ZnHg3S3Te (Pmm2)

This crystal was modelled from MgPb3S3Te (Pmm2; itself made from PbS by substitution) by replacing Pb by Sn, then replacing Mg by Cd, then replacing Sn by Hg, then replacing Cd by Zn.

We optimised the atoms and lattice with plane-wave PBEsol in VASP, keeping the symmetry. For comparison we relaxed it with the machine-learned potential MACE-MPA-0.

Computing times, on virtual CPUs of a shared server
Method | k-points | One run
PBEsol (VASP) | 10×7×5 | 3.8 min on 1 CPU
MACE-MPA-0 | n/a | under 1 s on 1 CPU
One run is the wall time to compute the 8-atom cell from scratch, at fixed geometry with those k-points, plus any analysis of its bands, orbitals and charges, which differs between methods.

A machine-learned potential finds that this structure, once disturbed, distorts and gains at least 137 meV per atom. The density of states is a broadened average over interpolated bands, and can be 20% or more from the value at the Fermi level itself. The formation energy's elemental references include the S8 molecule.

data_ZnHg3S3Te
_symmetry_space_group_name_H-M 'Pmm2'
_symmetry_Int_Tables_number 25
_cell_length_a 3.803
_cell_length_b 5.602
_cell_length_c 7.93
_cell_angle_alpha 90
_cell_angle_beta 90
_cell_angle_gamma 90
loop_
_atom_site_label
_atom_site_fract_x
_atom_site_fract_y
_atom_site_fract_z
Zn1 0 0 0.0375
S1 0 0.5 0.4814
S2 0 0.5 0.0088
S3 0.5 0 0.2254
Te1 0.5 0 0.7747
Hg1 0 0 0.4836
Hg2 0.5 0.5 0.7463
Hg3 0.5 0.5 0.2423

Property | PBEsol | MACE-MPA-0
Formation energy (eV/atom) | −0.106 | −0.063
Volume per atom (Å³) | 21.12 | 22.64
Density of states at E_F (states/eV per atom) | 0.39 | n/a

It has no band gap in PBEsol, and the states at the Fermi level are mainly S p and Te p.

At 0 K, MACE-MPA-0 finds it unstable, with imaginary vibration at the zone centre (down to 140i cm⁻¹).